Relaxed structures: Pb2BiTaO6

In Pb2BiTaO6, every Pb atom was replaced by Sn or Ba. Each began in the structure of Pb2BiTaO6, and the atoms and the lattice relaxed within its symmetry.

Ba2BiTaO6 (Fm-3m), unstable to distortion according to a learned potential, relaxed in PBE (Quantum ESPRESSO):
{"group": "Fm-3m", "cell": {"a": 8.666}, "sites": [["Ba", "8c", 0.25, 0.25, 0.25], ["Bi", "4a", 0, 0, 0], ["O", "24e", 0, 0, 0.2696], ["Ta", "4b", 0, 0, 0.5]]}

Sn2BiTaO6 (Fm-3m), held on the lattice of Pb2BiTaO6, relaxed in PBE (Quantum ESPRESSO):
{"group": "Fm-3m", "cell": {"a": 8.59}, "sites": [["Bi", "4a", 0, 0, 0], ["O", "24e", 0, 0, 0.2687], ["Sn", "8c", 0.25, 0.25, 0.25], ["Ta", "4b", 0, 0, 0.5]]}
